Crystal record: PtCoGe2 (Pmn21)

PtCoGe2 was modelled from PtNiGe2 (Pmn21; itself made from NiGe by substitution) by replacing Ni by Co.

PBEsol: plane-wave DFT (GPAW), gave the structure
PET-OMat-S: machine-learned potential, relaxed for itself

Computing times, on virtual CPUs of a shared server
Method | k-points | One run
PBEsol (GPAW) | 10×7×6 | 2.5 min on 4 CPUs
r2SCAN (VASP) | 10×7×6 | not given
PET-OMat-S | n/a | under 1 s on 1 CPU
One run is the wall time to compute the 8-atom cell from scratch, at fixed geometry with those k-points, plus any analysis of its bands, orbitals and charges, which differs between methods.

The density of states is a broadened average over interpolated bands, and can be 20% or more from the value at the Fermi level itself. The orbitals' densities at the program's own Fermi level add up to more than the PBEsol density of states. Two such values in three are over 10% too low, and some by half. The properties listed below are for a state with no moment on Co.

{"space_group": "Pmn21 (No. 31)", "abc_angstrom": [3.563, 5.376, 6.066], "angles": [90, 90, 90], "sites": [["Co", "2a", 0, 0.2532, 0.6993], ["Ge", "2a", 0, 0.9263, 0.4117], ["Ge", "2a", 0, 0.4464, 0.085], ["Pt", "2a", 0, 0.7596, 0.804]]}

Formation energy (eV/atom): PBEsol gives −0.399, PET-OMat-S gives −0.327
Volume per atom (Å³): PBEsol gives 14.52, PET-OMat-S gives 15.16
Bulk modulus (GPa): PET-OMat-S gives 145
Density of states at E_F (states/eV per atom): PBEsol gives 0.24

It has no band gap in PBEsol.

At 0 K, PET-OMat-S finds no imaginary vibration in a supercell of 64 atoms.